Relaxed structures: Ta3W2Mo4

One point defect at a time was put into Ta3W2Mo4: Mo vacancy (next to 1 Mo, 4 Ta and 3 W); Mo vacancy (next to 4 Ta and 4 W); W vacancy. The perfect cell has 36 atoms. Its lattice was held, and the atoms relaxed.

A neutral Mo vacancy (next to 1 Mo, 4 Ta and 3 W) in Ta3W2Mo4 (P-3m1), 36-atom cell, relaxed in r2SCAN:
{"group": "P3m1", "cell": {"a": 9.035, "c": 8.321}, "sites": [["Mo", "1a", 0, 0, 0.3324], ["Mo", "1b", "1/3", "2/3", 0.1104], ["Mo", "1c", "2/3", "1/3", 0.8902], ["Mo", "3d", 0.0008, 0.5004, 0.6649], ["Mo", "3d", 0.0021, 0.501, 0.3364], ["Mo", "3d", 0.1669, 0.3339, 0.8903], ["Mo", "3d", 0.3321, 0.166, 0.1096], ["Ta", "1a", 0, 0, 0.9831], ["Ta", "1b", "1/3", "2/3", 0.4389], ["Ta", "1c", "2/3", "1/3", 0.5615], ["Ta", "3d", 0.16, 0.3201, 0.5681], ["Ta", "3d", 0.3339, 0.1669, 0.4369], ["Ta", "3d", 0.5, 0, 0.0006], ["W", "1b", "1/3", "2/3", 0.7784], ["W", "1c", "2/3", "1/3", 0.2191], ["W", "3d", 0.1651, 0.3302, 0.219], ["W", "3d", 0.3352, 0.1676, 0.7809]]}

A neutral Mo vacancy (next to 1 Mo, 4 Ta and 3 W) in Ta3W2Mo4 (P-3m1), 36-atom cell, relaxed in PBEsol:
{"group": "P3m1", "cell": {"a": 8.977, "c": 8.276}, "sites": [["Mo", "1a", 0, 0, 0.6686], ["Mo", "1b", "1/3", "2/3", 0.1103], ["Mo", "1c", "2/3", "1/3", 0.8892], ["Mo", "3d", 0.1661, 0.3323, 0.8904], ["Mo", "3d", 0.3341, 0.167, 0.1097], ["Mo", "3d", 0.5003, 0.0005, 0.3347], ["Mo", "3d", 0.501, 0.002, 0.6639], ["Ta", "1a", 0, 0, 0.0157], ["Ta", "1b", "1/3", "2/3", 0.4393], ["Ta", "1c", "2/3", "1/3", 0.5603], ["Ta", "3d", 0.1668, 0.3337, 0.5626], ["Ta", "3d", 0.3206, 0.1603, 0.4325], ["Ta", "3d", 0.5001, 0.0002, 0.9994], ["W", "1b", "1/3", "2/3", 0.781], ["W", "1c", "2/3", "1/3", 0.2214], ["W", "3d", 0.1676, 0.3353, 0.2193], ["W", "3d", 0.3303, 0.1651, 0.7808]]}

A neutral Mo vacancy (next to 4 Ta and 4 W) in Ta3W2Mo4 (P-3m1), 36-atom cell, relaxed in r2SCAN:
{"group": "P3m1", "cell": {"a": 9.035, "c": 8.321}, "sites": [["Mo", "1a", 0, 0, 0.3333], ["Mo", "1a", 0, 0, 0.666], ["Mo", "1b", "1/3", "2/3", 0.1095], ["Mo", "3d", 0.0006, 0.5003, 0.6667], ["Mo", "3d", 0.1669, 0.3338, 0.8905], ["Mo", "3d", 0.3349, 0.1674, 0.1099], ["Mo", "3d", 0.501, 0.002, 0.3336], ["Ta", "1a", 0, 0, 0.0002], ["Ta", "1b", "1/3", "2/3", 0.4377], ["Ta", "1c", "2/3", "1/3", 0.5789], ["Ta", "3d", 0.1663, 0.3326, 0.5616], ["Ta", "3d", 0.3362, 0.1681, 0.4386], ["Ta", "3d", 0.5054, 0.0108, 0.9958], ["W", "1b", "1/3", "2/3", 0.7833], ["W", "1c", "2/3", "1/3", 0.2174], ["W", "3d", 0.1677, 0.3354, 0.2169], ["W", "3d", 0.3329, 0.1664, 0.781]]}

A neutral Mo vacancy (next to 4 Ta and 4 W) in Ta3W2Mo4 (P-3m1), 36-atom cell, relaxed in PBEsol:
{"group": "P3m1", "cell": {"a": 8.977, "c": 8.276}, "sites": [["Mo", "1b", "1/3", "2/3", 0.8905], ["Mo", "1c", "2/3", "1/3", 0.3333], ["Mo", "1c", "2/3", "1/3", 0.6669], ["Mo", "3d", 0.0005, 0.5002, 0.1097], ["Mo", "3d", 0.1657, 0.3314, 0.6667], ["Mo", "3d", 0.167, 0.3341, 0.3333], ["Mo", "3d", 0.332, 0.166, 0.8898], ["Ta", "1a", 0, 0, 0.4223], ["Ta", "1b", "1/3", "2/3", 0.5619], ["Ta", "1c", "2/3", "1/3", 0.9996], ["Ta", "3d", 0.1615, 0.323, 0.0041], ["Ta", "3d", 0.3307, 0.1654, 0.5608], ["Ta", "3d", 0.5003, 0.0006, 0.4389], ["W", "1a", 0, 0, 0.7821], ["W", "1b", "1/3", "2/3", 0.2174], ["W", "3d", 0.0018, 0.5009, 0.7828], ["W", "3d", 0.3338, 0.1669, 0.219]]}

A neutral W vacancy in Ta3W2Mo4 (P-3m1), 36-atom cell, relaxed in r2SCAN (doubtful: the result may have an error that comes from the set-up or the analysis):
{"group": "P3m1", "cell": {"a": 9.035, "c": 8.321}, "sites": [["Mo", "1a", 0, 0, 0.1102], ["Mo", "1b", "1/3", "2/3", 0.8937], ["Mo", "1c", "2/3", "1/3", 0.3352], ["Mo", "1c", "2/3", "1/3", 0.6655], ["Mo", "3d", 0.0007, 0.5004, 0.111], ["Mo", "3d", 0.1662, 0.3324, 0.3347], ["Mo", "3d", 0.1683, 0.3365, 0.6659], ["Mo", "3d", 0.3334, 0.1667, 0.89], ["Ta", "1a", 0, 0, 0.4397], ["Ta", "1b", "1/3", "2/3", 0.553], ["Ta", "1c", "2/3", "1/3", 0.9994], ["Ta", "3d", 0.1671, 0.3341, 0.0004], ["Ta", "3d", 0.3325, 0.1662, 0.5618], ["Ta", "3d", 0.5008, 0.0017, 0.4373], ["W", "1a", 0, 0, 0.7836], ["W", "3d", 0.0032, 0.5016, 0.7816], ["W", "3d", 0.3328, 0.1664, 0.2176]]}

A neutral W vacancy in Ta3W2Mo4 (P-3m1), 36-atom cell, relaxed in PBEsol (doubtful: the result may have an error that comes from the set-up or the analysis):
{"group": "P3m1", "cell": {"a": 8.977, "c": 8.276}, "sites": [["Mo", "1a", 0, 0, 0.1075], ["Mo", "1b", "1/3", "2/3", 0.8899], ["Mo", "1c", "2/3", "1/3", 0.3341], ["Mo", "1c", "2/3", "1/3", 0.6648], ["Mo", "3d", 0.0001, 0.5, 0.1101], ["Mo", "3d", 0.1653, 0.3305, 0.3339], ["Mo", "3d", 0.1671, 0.3342, 0.6658], ["Mo", "3d", 0.3327, 0.1663, 0.8886], ["Ta", "1a", 0, 0, 0.4454], ["Ta", "1b", "1/3", "2/3", 0.5605], ["Ta", "1c", "2/3", "1/3", 0.0002], ["Ta", "3d", 0.0008, 0.5004, 0.4388], ["Ta", "3d", 0.166, 0.332, 0.9994], ["Ta", "3d", 0.3344, 0.1672, 0.5623], ["W", "1b", "1/3", "2/3", 0.2168], ["W", "3d", 0.0004, 0.5002, 0.7824], ["W", "3d", 0.3304, 0.1652, 0.2185]]}
